Relaxed structures: Cr2Tl

Films of Cr2Tl with (100) faces were cut to different thicknesses. Each has the bulk's composition, and bare surfaces. The in-plane lattice was held at the bulk's, and all atoms relaxed.

The (100) surface of Cr2Tl (I4/mmm), 4.5 Å film, relaxed in PBEsol (doubtful):
9
Lattice="9.5491 0 0 0 3.0324 0 0 0 16.0327" pbc="T T F"
Tl 4.775 1.516 5.71
Cr 2.158 1.516 7.042
Cr 7.391 1.516 7.042
Tl 0 0 8.016
Cr 3.622 0 8.016
Cr 5.927 0 8.016
Cr 2.158 1.516 8.99
Cr 7.391 1.516 8.99
Tl 4.775 1.516 10.322

The (100) surface of Cr2Tl (I4/mmm), 6.1 Å film, relaxed in PBEsol (doubtful):
12
Lattice="9.5491 0 0 0 3.0324 0 0 0 17.549" pbc="T T F"
Tl 4.775 1.516 6.192
Tl 0 0 6.819
Cr 2.253 1.516 7.176
Cr 7.296 1.516 7.176
Cr 3.398 0 8.451
Cr 6.151 0 8.451
Cr 1.376 1.516 9.099
Cr 8.173 1.516 9.099
Cr 2.521 0 10.374
Cr 7.028 0 10.374
Tl 4.775 1.516 10.73
Tl 0 0 11.358

The (100) surface of Cr2Tl (I4/mmm), 7.6 Å film, relaxed in PBEsol (doubtful):
15
Lattice="9.5491 0 0 0 3.0324 0 0 0 19.0654" pbc="T T F"
Tl 4.775 1.516 6.178
Cr 2.221 1.516 6.861
Cr 7.328 1.516 6.861
Tl 0 0 7.123
Cr 2.655 0 8.254
Cr 6.894 0 8.254
Cr 1.009 1.516 9.533
Tl 4.775 1.516 9.533
Cr 8.54 1.516 9.533
Cr 2.655 0 10.812
Cr 6.894 0 10.812
Tl 0 0 11.942
Cr 2.221 1.516 12.205
Cr 7.328 1.516 12.205
Tl 4.775 1.516 12.888
